Computed properties of PdNi3GeSi (P21/m)

The starting structure is that of Ni2Si (Pnma), with 1/4 of the Ni replaced by Pd and 1/2 of the Si replaced by Ge in one ordered arrangement.

PBE: plane-wave DFT (VASP), gave the structure
MACE-MPA-0: machine-learned potential, relaxed for itself

Computing times, on virtual CPUs of a shared server
Method | k-points | One run
PBE (VASP) | 7×9×4 | 3.8 min on 4 CPUs
MACE-MPA-0 | n/a | under 1 s on 1 CPU
One run is the wall time to compute the 12-atom cell from scratch, at fixed geometry with those k-points, plus any analysis of its bands, orbitals and charges, which differs between methods.

The density of states is a broadened average over interpolated bands, and can be 20% or more from the value at the Fermi level itself. The properties listed below are for a state with no moment on Ni.

Method | Formation energy (eV/atom) | Volume per atom (Å³) | Bulk modulus (GPa) | Density of states within 0.4 eV of E_F (states/eV per atom)
PBE | −0.413 | 12.41 | n/a | 0.50
MACE-MPA-0 | −0.433 | 12.32 | 170 | n/a

It has no band gap in PBE, and the states at the Fermi level are mainly Ni d.

At 0 K, MACE-MPA-0 finds no imaginary vibration in a supercell of 48 atoms.

data_PdNi3GeSi
_symmetry_space_group_name_H-M 'P21/m'
_symmetry_Int_Tables_number 11
_cell_length_a 5.063
_cell_length_b 3.749
_cell_length_c 7.847
_cell_angle_alpha 90
_cell_angle_beta 90.94
_cell_angle_gamma 90
loop_
_atom_site_label
_atom_site_fract_x
_atom_site_fract_y
_atom_site_fract_z
Si1 0.2808 0.25 0.6482
Ni1 0.4651 0.25 0.2644
Ni2 0.9508 0.25 0.2038
Ni3 0.6783 0.75 0.0572
Ge1 0.2103 0.75 0.1136
Pd1 0.2056 0.75 0.4522